Relaxed structures: Zr2TiGeO8

One point defect at a time was put into Zr2TiGeO8: Ge-on-Zr antisite (site 1 of 2); Zr vacancy (site 2 of 2). The perfect cell has 24 atoms. Its lattice was held, and the atoms relaxed.

Zr2TiGeO8 (Cmm2), relaxed in vdW-DF3-opt1 (Quantum ESPRESSO):
{"group": "Cmm2", "cell": {"a": 6.628, "b": 6.635, "c": 6.202}, "sites": [["Ge", "2a", 0, 0, 0.2558], ["O", "4d", 0.187, 0, 0.0222], ["O", "4d", 0.1983, 0, 0.4818], ["O", "4e", 0, 0.2964, 0.2638], ["O", "4e", 0, 0.311, 0.7354], ["Ti", "2b", 0, 0.5, 0.4899], ["Zr", "2a", 0, 0, 0.7435], ["Zr", "2b", 0, 0.5, 0.0044]]}

A neutral Ge-on-Zr antisite (site 1 of 2) in Zr2TiGeO8 (Cmm2), 24-atom cell, relaxed in HSE06 (VASP):
24
Lattice="-6.6015 0 0 0 -6.6132 0 3.3007 -3.3066 6.1821" pbc="T T T"
Zr -3.301 -6.613 0.006
Ge 0 -3.307 0.042
O -5.356 -6.613 0.146
O -1.246 -6.613 0.146
O -4.581 -3.307 0.127
O -2.02 -3.307 0.127
Ge 0 -6.613 1.543
O 0 -4.579 1.49
O 0 -2.035 1.49
Ge -3.301 -3.307 1.575
O -3.301 -5.28 1.681
O -3.301 -1.333 1.681
O -1.282 -6.613 2.943
O 1.282 -6.613 2.943
Ti -3.301 -6.613 3.045
O -4.592 -3.307 2.979
O -2.01 -3.307 2.979
Ti 0 -3.307 2.958
O 0 -8.678 4.512
O 0 -4.548 4.512
Zr 0 -6.613 4.615
Zr -3.301 -3.307 4.624
O -3.301 -7.81 4.737
O -3.301 -5.416 4.737

A neutral Ge-on-Zr antisite (site 1 of 2) in Zr2TiGeO8 (Cmm2), 24-atom cell, relaxed in PBEsol (VASP):
24
Lattice="-6.6138 0 0 0 -6.624 0 3.3069 -3.312 6.1857" pbc="T T T"
Ge 0 -3.312 0.041
Zr -3.307 0 0
O -5.36 -6.624 0.14
O -1.254 -6.624 0.14
O -4.594 -3.312 0.117
O -2.02 -3.312 0.117
Ge 0 -6.624 1.545
O 0 -4.592 1.501
O 0 -2.032 1.501
Ge -3.307 -3.312 1.576
O -3.307 -5.287 1.678
O -3.307 -1.337 1.678
O -1.29 -6.624 2.953
O 1.29 -6.624 2.953
O -4.605 -3.312 2.988
O -2.009 -3.312 2.988
Ti 0 -3.312 2.973
Ti -3.307 -6.624 3.05
O 0 -8.69 4.515
O 0 -4.558 4.515
Zr 0 -6.624 4.615
Zr -3.307 -3.312 4.623
O -3.307 -7.828 4.733
O -3.307 -5.42 4.733

A neutral Ge-on-Zr antisite (site 1 of 2) in Zr2TiGeO8 (Cmm2), 24-atom cell, relaxed in r2SCAN (VASP):
24
Lattice="-6.6222 0 0 0 -6.6309 0 3.3111 -3.3155 6.2104" pbc="T T T"
Zr -3.311 -6.631 0.008
Ge 0 -3.315 0.045
O -5.371 -6.631 0.145
O -1.251 -6.631 0.145
O -4.602 -3.315 0.124
O -2.02 -3.315 0.124
Ge 0 -6.631 1.548
O 0 -4.599 1.497
O 0 -2.032 1.497
Ge -3.311 -3.315 1.583
O -3.311 -5.284 1.682
O -3.311 -1.347 1.682
O -1.289 -6.631 2.956
O 1.289 -6.631 2.956
O -4.607 -3.315 2.994
O -2.015 -3.315 2.994
Ti 0 -3.315 2.978
Ti -3.311 -6.631 3.067
O 0 -8.7 4.534
O 0 -4.562 4.534
Zr 0 -6.631 4.637
Zr -3.311 -3.315 4.644
O -3.311 -7.832 4.758
O -3.311 -5.43 4.758

A neutral Ge-on-Zr antisite (site 1 of 2) in Zr2TiGeO8 (Cmm2), 24-atom cell, relaxed in vdW-DF3-opt1 (Quantum ESPRESSO):
24
Lattice="-6.6284 0 0 0 -6.6352 0 3.3142 -3.3176 6.2016" pbc="T T T"
Ge 0 -3.318 0.039
Zr -3.314 0 0.001
O -5.371 -6.635 0.137
O -1.258 -6.635 0.137
O -4.606 -3.318 0.114
O -2.023 -3.318 0.114
Ge 0 -6.635 1.549
O 0 -4.602 1.508
O 0 -2.034 1.508
Ge -3.314 -3.318 1.581
O -3.314 -5.295 1.681
O -3.314 -1.34 1.681
O -1.297 -6.635 2.964
O 1.297 -6.635 2.964
O -4.618 -3.318 2.999
O -2.01 -3.318 2.999
Ti 0 -3.318 2.983
Ti -3.314 -6.635 3.059
O 0 -8.704 4.528
O 0 -4.566 4.528
Zr 0 -6.635 4.626
Zr -3.314 -3.318 4.635
O -3.314 -7.842 4.739
O -3.314 -5.428 4.739

A neutral Zr vacancy (site 2 of 2) in Zr2TiGeO8 (Cmm2), 24-atom cell, spin-polarized, relaxed in HSE06 (VASP):
23
Lattice="-6.6015 0 0 0 -6.6132 0 3.3007 -3.3066 6.1821" pbc="T T T"
O -4.605 -3.304 0.12
O -2.121 -3.304 0.102
O -0.96 -6.611 0.289
O -4.923 -6.611 0.578
O -3.378 -5.25 1.527
Ge -3.396 -3.304 1.497
O -3.378 -1.358 1.527
Ge 0.124 -6.611 1.689
O 0.075 -4.627 1.724
O 0.075 -1.982 1.724
O -4.971 -3.304 2.671
O -2.155 -3.304 2.799
O -1.331 -6.611 2.929
O 1.278 -6.611 3.122
Ti -0.421 -3.304 3.144
Ti -3.34 -6.611 3.252
O -3.282 -7.843 4.542
O -3.282 -5.378 4.542
O -0.07 -8.675 4.57
Zr -0.181 -6.611 4.599
O -0.07 -4.546 4.57
Zr 3.23 -6.611 6.115
Zr 0.429 -3.304 6.133

A neutral Zr vacancy (site 2 of 2) in Zr2TiGeO8 (Cmm2), 24-atom cell, spin-polarized, relaxed in PBEsol (VASP):
23
Lattice="-6.6138 0 0 0 -6.624 0 3.3069 -3.312 6.1857" pbc="T T T"
O -4.631 -3.309 0.139
O -2.136 -3.309 0.096
O -0.99 -6.621 0.262
O -4.989 -6.621 0.526
O -3.363 -5.249 1.548
Ge -3.409 -3.309 1.538
O -3.363 -1.37 1.548
Ge 0.125 -6.621 1.671
O 0.062 -4.652 1.702
O 0.062 -1.967 1.702
O -4.919 -3.309 2.731
O -2.106 -3.309 2.812
O -1.345 -6.621 2.916
O 1.28 -6.621 3.135
Ti -0.347 -3.309 3.133
Ti -3.355 -6.621 3.239
O -3.274 -7.866 4.542
O -3.274 -5.377 4.542
O -0.06 -8.684 4.572
Zr -0.225 -6.621 4.612
O -0.06 -4.559 4.572
Zr 3.213 -6.621 6.109
Zr 0.384 -3.309 6.154

A neutral Zr vacancy (site 2 of 2) in Zr2TiGeO8 (Cmm2), 24-atom cell, spin-polarized, relaxed in r2SCAN (VASP):
23
Lattice="-6.6222 0 0 0 -6.6309 0 3.3111 -3.3155 6.2104" pbc="T T T"
O -4.626 -3.313 0.134
O -2.134 -3.313 0.106
O -0.986 -6.628 0.282
O -4.984 -6.628 0.548
O -3.375 -5.253 1.55
Ge -3.409 -3.313 1.527
O -3.375 -1.373 1.55
Ge 0.123 -6.628 1.686
O 0.065 -4.658 1.718
O 0.065 -1.968 1.718
O -4.94 -3.313 2.716
O -2.131 -3.313 2.816
O -1.339 -6.628 2.933
O 1.281 -6.628 3.137
Ti -0.375 -3.313 3.149
Ti -3.358 -6.628 3.254
O -0.063 -8.694 4.59
O -3.285 -7.873 4.561
Zr -0.205 -6.628 4.626
O -3.285 -5.384 4.561
O -0.063 -4.562 4.59
Zr 3.229 -6.628 6.132
Zr 0.401 -3.313 6.17
